Relaxed structures: Bi4PO4Cl

Films of Bi4PO4Cl with (010) faces were cut to different thicknesses. Each has the bulk's composition, and bare surfaces. Indices refer to the conventional cell of the ordered crystal (C2/m). The in-plane lattice was held at the bulk's, and all atoms relaxed.

The (010) surface of Bi4PO4Cl (C2/m), 3.9 Å film, relaxed in PBE (GPAW):
20
Lattice="8.1404 -0.003 0 -2.6073 12.3309 0 0 0 14.9426" pbc="T T F"
Bi 2.7 1.924 6.448
O 0.266 3.128 6.43
O 5.267 9.2 6.43
Bi 2.833 10.404 6.448
O 4.45 3.291 6.571
O 1.083 9.036 6.571
Bi 6.41 2.023 6.719
Bi -0.877 10.305 6.719
Cl -1.304 6.165 7.277
P 2.767 6.164 7.254
Cl 0 0 7.665
P 4.07 -0.002 7.689
Bi 0.427 4.139 8.223
Bi 5.106 8.189 8.223
O 2.386 2.871 8.371
O 3.147 9.457 8.371
O 6.571 3.035 8.513
Bi 4.137 4.239 8.494
Bi 1.396 8.089 8.494
O -1.038 9.293 8.513

The (010) surface of Bi4PO4Cl (C2/m), 5.8 Å film, relaxed in PBE (GPAW):
30
Lattice="8.1404 -0.003 0 -2.6073 12.3309 0 0 0 16.8853" pbc="T T F"
O 4.945 3.001 6.396
O 0.588 9.327 6.396
Bi 3.088 1.878 6.531
Bi 6.907 1.924 6.534
Bi -1.374 10.404 6.534
Bi 2.445 10.449 6.531
O 0.79 2.747 6.603
O 4.743 9.58 6.603
Cl -1.304 6.165 6.78
P 2.767 6.164 7.294
Cl 0 0 8.443
P 4.07 -0.002 8.443
O 6.781 2.851 8.443
O 2.909 3 8.443
Bi 0.904 4.196 8.443
Bi 4.836 4.527 8.443
Bi 0.697 7.801 8.443
Bi 4.629 8.132 8.443
O 2.624 9.328 8.443
O -1.248 9.477 8.443
P 2.767 6.164 9.591
Cl -1.304 6.165 10.105
O 0.79 2.747 10.282
O 4.743 9.58 10.282
Bi 3.088 1.878 10.354
Bi 6.907 1.924 10.351
Bi -1.374 10.404 10.351
Bi 2.445 10.449 10.354
O 4.945 3.001 10.489
O 0.588 9.327 10.489

The (010) surface of Bi4PO4Cl (C2/m), 7.8 Å film, relaxed in PBE (GPAW):
40
Lattice="8.1404 -0.003 0 -2.6073 12.3309 0 0 0 18.8279" pbc="T T F"
O 4.564 3.17 6.389
O 0.969 9.158 6.389
Bi 2.746 1.955 6.484
O 0.263 2.835 6.514
P 2.767 6.164 6.526
O 5.27 9.493 6.514
Bi 2.787 10.372 6.484
Bi 6.412 1.875 6.738
Bi -0.879 10.453 6.738
Cl -1.304 6.165 6.813
P 4.07 -0.002 7.95
Bi 4.157 4.653 8.108
Bi 1.377 7.674 8.108
Cl 0 0 8.2
O 2.479 3.094 8.248
Bi 0.398 4.164 8.181
Bi 5.135 8.164 8.181
O 3.055 9.234 8.248
O 6.509 2.998 8.495
O -0.976 9.33 8.495
O 0.328 3.165 10.333
O 5.205 9.163 10.333
Bi 6.438 1.998 10.646
O 4.358 3.068 10.58
Cl -1.304 6.165 10.628
O 1.175 9.26 10.58
Bi -0.905 10.329 10.646
Bi 2.68 1.509 10.72
Bi 2.853 10.819 10.72
P 2.767 6.164 10.878
Cl 0 0 12.015
Bi 0.424 4.288 12.09
Bi 5.109 8.04 12.09
P 4.07 -0.002 12.302
O 6.574 3.328 12.314
Bi 4.09 4.207 12.344
Bi 1.443 8.121 12.344
O -1.041 9 12.314
O 2.273 2.992 12.439
O 3.26 9.336 12.439
